Relaxed structures: Al2PAs

Films of Al2PAs with (11-20) faces were cut to different thicknesses. Each has the bulk's composition, and bare surfaces. The in-plane lattice was held at the bulk's, and all atoms relaxed.

The (11-20) surface of Al2PAs (P3m1), 5.9 Å film, relaxed in PBE (GPAW):
12
Lattice="6.5188 0 0 0 6.8707 0 0 0 16.9634" pbc="T T F"
As 4.101 1.31 6.233
P 0.853 5.618 6.379
Al 6.378 0.781 6.912
Al 3.077 6.082 6.871
Al 3.347 2.162 8.482
P 0.896 2.282 8.482
As 4.176 4.549 8.482
Al 0.206 4.647 8.482
Al 6.378 0.781 10.051
Al 3.077 6.082 10.092
P 0.853 5.618 10.584
As 4.101 1.31 10.731
